Relaxed structures: Zr3C2N

In Zr3C2N, every Zr atom was replaced by Ti or Hf. Each began in the structure of Zr3C2N, and the atoms and the lattice relaxed within its symmetry.

Zr3C2N (I4/mmm), relaxed in optB86b-vdW (VASP):
{"group": "I4/mmm", "cell": {"a": 3.293, "c": 13.982}, "sites": [["C", "4e", 0, 0, 0.1654], ["N", "2b", 0, 0, 0.5], ["Zr", "2a", 0, 0, 0], ["Zr", "4e", 0, 0, 0.3334]]}

Zr3C2N (I4/mmm), relaxed in r2SCAN+rVV10+SOC (our DFT code):
{"group": "I4/mmm", "cell": {"a": 3.296, "c": 13.996}, "sites": [["C", "4e", 0, 0, 0.1651], ["N", "2b", 0, 0, 0.5], ["Zr", "2a", 0, 0, 0], ["Zr", "4e", 0, 0, 0.3332]]}

Zr3C2N (I4/mmm), relaxed in r2SCAN-L (VASP):
{"group": "I4/mmm", "cell": {"a": 3.303, "c": 14.022}, "sites": [["C", "4e", 0, 0, 0.1652], ["N", "2b", 0, 0, 0.5], ["Zr", "2a", 0, 0, 0], ["Zr", "4e", 0, 0, 0.3332]]}

Zr3C2N (I4/mmm), relaxed in HSE06 (our DFT code):
{"group": "I4/mmm", "cell": {"a": 3.287, "c": 13.953}, "sites": [["C", "4e", 0, 0, 0.165], ["N", "2b", 0, 0, 0.5], ["Zr", "2a", 0, 0, 0], ["Zr", "4e", 0, 0, 0.3331]]}

Zr3C2N (I4/mmm), relaxed in HISS (our DFT code):
{"group": "I4/mmm", "cell": {"a": 3.283, "c": 13.934}, "sites": [["C", "4e", 0, 0, 0.1648], ["N", "2b", 0, 0, 0.5], ["Zr", "2a", 0, 0, 0], ["Zr", "4e", 0, 0, 0.3329]]}

Ti3C2N (I4/mmm), relaxed in optB86b-vdW (VASP):
{"group": "I4/mmm", "cell": {"a": 3.032, "c": 12.862}, "sites": [["C", "4e", 0, 0, 0.1657], ["N", "2b", 0, 0, 0.5], ["Ti", "2a", 0, 0, 0], ["Ti", "4e", 0, 0, 0.3338]]}

Ti3C2N (I4/mmm), relaxed in r2SCAN+rVV10+SOC (our DFT code):
{"group": "I4/mmm", "cell": {"a": 3.031, "c": 12.861}, "sites": [["C", "4e", 0, 0, 0.1655], ["N", "2b", 0, 0, 0.5], ["Ti", "2a", 0, 0, 0], ["Ti", "4e", 0, 0, 0.3337]]}

Ti3C2N (I4/mmm), relaxed in r2SCAN-L (VASP):
{"group": "I4/mmm", "cell": {"a": 3.04, "c": 12.895}, "sites": [["C", "4e", 0, 0, 0.1656], ["N", "2b", 0, 0, 0.5], ["Ti", "2a", 0, 0, 0], ["Ti", "4e", 0, 0, 0.3336]]}

Ti3C2N (I4/mmm), relaxed in HSE06 (our DFT code):
{"group": "I4/mmm", "cell": {"a": 3.019, "c": 12.81}, "sites": [["C", "4e", 0, 0, 0.1654], ["N", "2b", 0, 0, 0.5], ["Ti", "2a", 0, 0, 0], ["Ti", "4e", 0, 0, 0.3335]]}

Ti3C2N (I4/mmm), relaxed in HISS (our DFT code):
{"group": "I4/mmm", "cell": {"a": 3.009, "c": 12.765}, "sites": [["C", "4e", 0, 0, 0.1653], ["N", "2b", 0, 0, 0.5], ["Ti", "2a", 0, 0, 0], ["Ti", "4e", 0, 0, 0.3334]]}

Hf3C2N (I4/mmm), relaxed in r2SCAN (our DFT code) (doubtful: two programs disagree under PBEsol):
{"group": "I4/mmm", "cell": {"a": 3.254, "c": 13.824}, "sites": [["C", "4e", 0, 0, 0.1649], ["Hf", "2a", 0, 0, 0], ["Hf", "4e", 0, 0, 0.3327], ["N", "2b", 0, 0, 0.5]]}

Hf3C2N (I4/mmm), relaxed in optB86b-vdW (VASP):
{"group": "I4/mmm", "cell": {"a": 3.248, "c": 13.793}, "sites": [["C", "4e", 0, 0, 0.1651], ["Hf", "2a", 0, 0, 0], ["Hf", "4e", 0, 0, 0.333], ["N", "2b", 0, 0, 0.5]]}

Hf3C2N (I4/mmm), relaxed in r2SCAN+rVV10+SOC (our DFT code):
{"group": "I4/mmm", "cell": {"a": 3.244, "c": 13.785}, "sites": [["C", "4e", 0, 0, 0.1649], ["Hf", "2a", 0, 0, 0], ["Hf", "4e", 0, 0, 0.3327], ["N", "2b", 0, 0, 0.5]]}

Hf3C2N (I4/mmm), relaxed in r2SCAN-L (VASP):
{"group": "I4/mmm", "cell": {"a": 3.252, "c": 13.81}, "sites": [["C", "4e", 0, 0, 0.1649], ["Hf", "2a", 0, 0, 0], ["Hf", "4e", 0, 0, 0.3327], ["N", "2b", 0, 0, 0.5]]}

Hf3C2N (I4/mmm), relaxed in HSE06 (our DFT code):
{"group": "I4/mmm", "cell": {"a": 3.254, "c": 13.819}, "sites": [["C", "4e", 0, 0, 0.1649], ["Hf", "2a", 0, 0, 0], ["Hf", "4e", 0, 0, 0.3326], ["N", "2b", 0, 0, 0.5]]}

Hf3C2N (I4/mmm), relaxed in HISS (our DFT code):
{"group": "I4/mmm", "cell": {"a": 3.247, "c": 13.789}, "sites": [["C", "4e", 0, 0, 0.1647], ["Hf", "2a", 0, 0, 0], ["Hf", "4e", 0, 0, 0.3325], ["N", "2b", 0, 0, 0.5]]}

Hf3C2N (I4/mmm), relaxed in LDA (SIESTA):
{"group": "I4/mmm", "cell": {"a": 3.21, "c": 13.635}, "sites": [["C", "4e", 0, 0, 0.1652], ["Hf", "2a", 0, 0, 0], ["Hf", "4e", 0, 0, 0.3331], ["N", "2b", 0, 0, 0.5]]}

Ti3C2N (I4/mmm), held on the lattice of Zr3C2N, relaxed in optB86b-vdW (VASP):
{"group": "I4/mmm", "cell": {"a": 3.293, "c": 13.982}, "sites": [["C", "4e", 0, 0, 0.1651], ["N", "2b", 0, 0, 0.5], ["Ti", "2a", 0, 0, 0], ["Ti", "4e", 0, 0, 0.3337]]}

Ti3C2N (I4/mmm), held on the lattice of Zr3C2N, relaxed in r2SCAN+rVV10+SOC (our DFT code):
{"group": "I4/mmm", "cell": {"a": 3.296, "c": 13.996}, "sites": [["C", "4e", 0, 0, 0.165], ["N", "2b", 0, 0, 0.5], ["Ti", "2a", 0, 0, 0], ["Ti", "4e", 0, 0, 0.3335]]}

Ti3C2N (I4/mmm), held on the lattice of Zr3C2N, relaxed in r2SCAN-L (VASP):
{"group": "I4/mmm", "cell": {"a": 3.303, "c": 14.022}, "sites": [["C", "4e", 0, 0, 0.1658], ["N", "2b", 0, 0, 0.5], ["Ti", "2a", 0, 0, 0], ["Ti", "4e", 0, 0, 0.3323]]}

Ti3C2N (I4/mmm), held on the lattice of Zr3C2N, relaxed in HSE06 (our DFT code):
{"group": "I4/mmm", "cell": {"a": 3.287, "c": 13.953}, "sites": [["C", "4e", 0, 0, 0.1649], ["N", "2b", 0, 0, 0.5], ["Ti", "2a", 0, 0, 0], ["Ti", "4e", 0, 0, 0.3332]]}

Ti3C2N (I4/mmm), held on the lattice of Zr3C2N, relaxed in HISS (our DFT code):
{"group": "I4/mmm", "cell": {"a": 3.283, "c": 13.934}, "sites": [["C", "4e", 0, 0, 0.1648], ["N", "2b", 0, 0, 0.5], ["Ti", "2a", 0, 0, 0], ["Ti", "4e", 0, 0, 0.3331]]}
